Relaxed structures: ZnSnSb2

In ZnSnSb2, one Zn atom in 8 was replaced by Si or P. All runs used one cell of 32 atoms, in which the atoms and the lattice relaxed.

ZnSnSb2 (I-42d), relaxed in vdW-DF2 (VASP) (doubtful: the k-mesh, or the interpolation on it, may be too coarse):
{"group": "I-42d", "cell": {"a": 6.671, "c": 13.031}, "sites": [["Sb", "8d", 0.2254, 0.75, 0.125], ["Sn", "4b", 0, 0, 0.5], ["Zn", "4a", 0, 0, 0]]}

Si substituting for Zn in ZnSnSb2 (I-42d), 1 in 8, spin-polarized, relaxed in r2SCAN (VASP) (doubtful: the k-mesh, or the interpolation on it, may be too coarse):
{"group": "I-4", "cell": {"a": 9.096, "c": 24.748}, "sites": [["Sb", "8g", 0.012, 0.2399, 0.9399], ["Sb", "8g", 0.0127, 0.7382, 0.1875], ["Sb", "8g", 0.0129, 0.2321, 0.435], ["Sb", "8g", 0.0155, 0.7336, 0.6886], ["Si", "2d", 0, 0.5, 0.75], ["Sn", "4e", 0, 0, 0.2495], ["Sn", "4f", 0, 0.5, 0.0042], ["Sn", "8g", 0.2452, 0.7502, 0.8746], ["Zn", "2a", 0, 0, 0], ["Zn", "2b", 0, 0, 0.5], ["Zn", "2c", 0, 0.5, 0.25], ["Zn", "8g", 0.2435, 0.2464, 0.8758]]}

Si substituting for Zn in ZnSnSb2 (I-42d), 1 in 8, spin-polarized, relaxed in PBEsol (VASP) (doubtful: the k-mesh, or the interpolation on it, may be too coarse):
{"group": "I-4", "cell": {"a": 9.074, "c": 24.43}, "sites": [["Sb", "8g", 0.0127, 0.2395, 0.94], ["Sb", "8g", 0.0128, 0.2309, 0.4347], ["Sb", "8g", 0.0141, 0.7368, 0.1876], ["Sb", "8g", 0.0174, 0.7335, 0.6881], ["Si", "2d", 0, 0.5, 0.75], ["Sn", "4e", 0, 0, 0.2493], ["Sn", "4f", 0, 0.5, 0.0047], ["Sn", "8g", 0.2445, 0.7504, 0.8742], ["Zn", "2a", 0, 0, 0], ["Zn", "2b", 0, 0, 0.5], ["Zn", "2c", 0, 0.5, 0.25], ["Zn", "8g", 0.2439, 0.246, 0.876]]}

Si substituting for Zn in ZnSnSb2 (I-42d), 1 in 8, spin-polarized, relaxed in vdW-DF2 (VASP) (doubtful: the k-mesh, or the interpolation on it, may be too coarse):
{"group": "I-4", "cell": {"a": 9.485, "c": 25.94}, "sites": [["Sb", "8g", 0.0119, 0.2391, 0.9396], ["Sb", "8g", 0.0119, 0.2334, 0.4356], ["Sb", "8g", 0.0125, 0.7376, 0.1874], ["Sb", "8g", 0.0135, 0.7334, 0.6883], ["Si", "2d", 0, 0.5, 0.75], ["Sn", "4e", 0, 0, 0.2486], ["Sn", "4f", 0, 0.5, 0.0032], ["Sn", "8g", 0.2457, 0.7516, 0.875], ["Zn", "2a", 0, 0, 0], ["Zn", "2b", 0, 0, 0.5], ["Zn", "2c", 0, 0.5, 0.25], ["Zn", "8g", 0.2446, 0.2452, 0.8762]]}

P substituting for Zn in ZnSnSb2 (I-42d), 1 in 8, relaxed in r2SCAN (VASP) (doubtful: the k-mesh, or the interpolation on it, may be too coarse):
{"group": "I-4", "cell": {"a": 9.136, "c": 24.498}, "sites": [["P", "2d", 0, 0.5, 0.75], ["Sb", "8g", 0.0102, 0.2397, 0.9395], ["Sb", "8g", 0.0106, 0.2325, 0.4347], ["Sb", "8g", 0.0152, 0.7369, 0.1873], ["Sb", "8g", 0.019, 0.7372, 0.6903], ["Sn", "4e", 0, 0, 0.248], ["Sn", "4f", 0, 0.5, 0.0039], ["Sn", "8g", 0.2452, 0.7496, 0.8726], ["Zn", "2a", 0, 0, 0], ["Zn", "2b", 0, 0, 0.5], ["Zn", "2c", 0, 0.5, 0.25], ["Zn", "8g", 0.2438, 0.2465, 0.8766]]}

P substituting for Zn in ZnSnSb2 (I-42d), 1 in 8, relaxed in PBEsol (VASP) (doubtful: the k-mesh, or the interpolation on it, may be too coarse):
{"group": "I-4", "cell": {"a": 9.111, "c": 24.168}, "sites": [["P", "2d", 0, 0.5, 0.75], ["Sb", "8g", 0.0097, 0.2395, 0.9399], ["Sb", "8g", 0.0103, 0.2309, 0.4343], ["Sb", "8g", 0.0168, 0.7362, 0.1874], ["Sb", "8g", 0.0215, 0.7366, 0.69], ["Sn", "4e", 0, 0, 0.2481], ["Sn", "4f", 0, 0.5, 0.0048], ["Sn", "8g", 0.2446, 0.7492, 0.8719], ["Zn", "2a", 0, 0, 0], ["Zn", "2b", 0, 0, 0.5], ["Zn", "2c", 0, 0.5, 0.25], ["Zn", "8g", 0.2433, 0.2461, 0.8773]]}

P substituting for Zn in ZnSnSb2 (I-42d), 1 in 8, relaxed in vdW-DF2 (VASP) (doubtful: the k-mesh, or the interpolation on it, may be too coarse):
{"group": "I-4", "cell": {"a": 9.507, "c": 25.873}, "sites": [["P", "2d", 0, 0.5, 0.75], ["Sb", "8g", 0.0105, 0.2402, 0.9395], ["Sb", "8g", 0.0114, 0.2328, 0.4354], ["Sb", "8g", 0.0128, 0.737, 0.1872], ["Sb", "8g", 0.0153, 0.7388, 0.6894], ["Sn", "4e", 0, 0, 0.2473], ["Sn", "4f", 0, 0.5, 0.0036], ["Sn", "8g", 0.2463, 0.7503, 0.8742], ["Zn", "2a", 0, 0, 0], ["Zn", "2b", 0, 0, 0.5], ["Zn", "2c", 0, 0.5, 0.25], ["Zn", "8g", 0.2441, 0.2446, 0.8767]]}
